SrCaBrCl3 (R3m)

SrCaBrCl3 was built from SrCaCl4 (R-3m; itself made from CaF2 by substitution) by replacing 25% of the Cl by Br in an ordered pattern.

Structure relaxed by PBE in the program Quantum ESPRESSO. Also run on that structure: the hybrid HSE06@PBE (GPAW) and SCAN (VASP). Relaxed separately: the machine-learned potential MACE-MPA-0.

Computing times, on virtual CPUs of a shared server
Method | k-points | One run
PBE (Quantum ESPRESSO) | 6×6×6 | 3 min on 2 CPUs
SCAN (VASP) | 6×6×6 | not given
HSE06@PBE (GPAW) | 3×3×3 | not given
MACE-MPA-0 | n/a | under 1 s on 1 CPU
One run is the wall time to compute the 6-atom cell from scratch, at fixed geometry with those k-points, plus any analysis of its bands, orbitals and charges, which differs between methods.

A machine-learned potential finds that this structure, once disturbed, distorts and gains at least 23 meV per atom. The HSE06@PBE k-mesh misses a band edge, which was reached by a step of 0.21 eV along the PBE bands. The formation energy's elemental references include the Br2 molecule.

{"space_group": "R3m (No. 160, hexagonal axes)", "abc_angstrom": [4.864, 4.864, 25.291], "angles": [90, 90, 120], "sites": [["Br", "3a", 0, 0, 0.8793], ["Cl", "3a", 0, 0, 0.6328], ["Cl", "3a", 0, 0, 0.3741], ["Cl", "3a", 0, 0, 0.1186], ["Ca", "3a", 0, 0, 0.0024], ["Sr", "3a", 0, 0, 0.4928]]}

Sr has 3 Br at 3.11 and 5 Cl at 2.99 to 3.54 Å; Ca has 1 Br at 3.11 and 7 Cl at 2.94 to 2.97 Å.

At 0 K, MACE-MPA-0 finds it unstable, with imaginary vibration in a supercell of 48 atoms (down to 36i cm⁻¹).

Band gap (eV): PBE gives 4.84, HSE06@PBE gives 6.04, SCAN gives 5.43
Formation energy (eV/atom): PBE gives −2.372, MACE-MPA-0 gives −2.450
Volume per atom (Å³): PBE gives 28.79, MACE-MPA-0 gives 28.78
Bulk modulus (GPa): MACE-MPA-0 gives 34

In PBE the gap is indirect; the valence edge is mainly Cl p and Br p.